Relaxed structures: BeCdO2

In BeCdO2 at 12 GPa, every Be atom was replaced by Mg or Zn. Each began in the structure of BeCdO2, and the atoms and the lattice relaxed at 12 GPa within its symmetry.

BeCdO2 (I-42d), at 12 GPa, relaxed in MS-PBEl (VASP):
{"group": "I-42d", "cell": {"a": 4.651, "c": 7.315}, "sites": [["Be", "4b", 0, 0, 0.5], ["Cd", "4a", 0, 0, 0], ["O", "8d", 0.1477, 0.75, 0.625]]}

BeCdO2 (I-42d), at 12 GPa, relaxed in r2SCAN+rVV10 (our DFT code):
{"group": "I-42d", "cell": {"a": 4.651, "c": 7.037}, "sites": [["Be", "4b", 0, 0, 0.5], ["Cd", "4a", 0, 0, 0], ["O", "8d", 0.1497, 0.75, 0.625]]}

BeCdO2 (I-42d), at 12 GPa, relaxed in HSE06 (VASP):
{"group": "I-42d", "cell": {"a": 4.627, "c": 7.23}, "sites": [["Be", "4b", 0, 0, 0.5], ["Cd", "4a", 0, 0, 0], ["O", "8d", 0.1492, 0.75, 0.625]]}

MgCdO2 (I-42d), at 12 GPa, relaxed in r2SCAN (our DFT code):
{"group": "I-42d", "cell": {"a": 5.278, "c": 6.727}, "sites": [["Cd", "4a", 0, 0, 0], ["Mg", "4b", 0, 0, 0.5], ["O", "8d", 0.2128, 0.75, 0.625]]}

MgCdO2 (I-42d), at 12 GPa, relaxed in PBEsol (our DFT code):
{"group": "I-42d", "cell": {"a": 5.283, "c": 6.655}, "sites": [["Cd", "4a", 0, 0, 0], ["Mg", "4b", 0, 0, 0.5], ["O", "8d", 0.2152, 0.75, 0.625]]}

MgCdO2 (I-42d), at 12 GPa, relaxed in MS-PBEl (VASP):
{"group": "I-42d", "cell": {"a": 5.299, "c": 6.901}, "sites": [["Cd", "4a", 0, 0, 0], ["Mg", "4b", 0, 0, 0.5], ["O", "8d", 0.2116, 0.75, 0.625]]}

MgCdO2 (I-42d), at 12 GPa, relaxed in HSE06 (VASP):
{"group": "I-42d", "cell": {"a": 5.255, "c": 6.883}, "sites": [["Cd", "4a", 0, 0, 0], ["Mg", "4b", 0, 0, 0.5], ["O", "8d", 0.2121, 0.75, 0.625]]}

ZnCdO2 (I-42d), at 12 GPa, relaxed in r2SCAN (our DFT code):
{"group": "I-42d", "cell": {"a": 5.322, "c": 6.584}, "sites": [["Cd", "4a", 0, 0, 0], ["O", "8d", 0.2139, 0.75, 0.625], ["Zn", "4b", 0, 0, 0.5]]}

ZnCdO2 (I-42d), at 12 GPa, relaxed in PBEsol (our DFT code):
{"group": "I-42d", "cell": {"a": 5.307, "c": 6.565}, "sites": [["Cd", "4a", 0, 0, 0], ["O", "8d", 0.2145, 0.75, 0.625], ["Zn", "4b", 0, 0, 0.5]]}

ZnCdO2 (I-42d), at 12 GPa, relaxed in MS-PBEl (VASP):
{"group": "I-42d", "cell": {"a": 5.359, "c": 6.722}, "sites": [["Cd", "4a", 0, 0, 0], ["O", "8d", 0.2135, 0.75, 0.625], ["Zn", "4b", 0, 0, 0.5]]}

ZnCdO2 (I-42d), at 12 GPa, relaxed in r2SCAN+rVV10 (our DFT code):
{"group": "I-42d", "cell": {"a": 5.336, "c": 6.439}, "sites": [["Cd", "4a", 0, 0, 0], ["O", "8d", 0.2139, 0.75, 0.625], ["Zn", "4b", 0, 0, 0.5]]}

ZnCdO2 (I-42d), at 12 GPa, relaxed in HSE06 (VASP):
{"group": "I-42d", "cell": {"a": 5.294, "c": 6.843}, "sites": [["Cd", "4a", 0, 0, 0], ["O", "8d", 0.2151, 0.75, 0.625], ["Zn", "4b", 0, 0, 0.5]]}
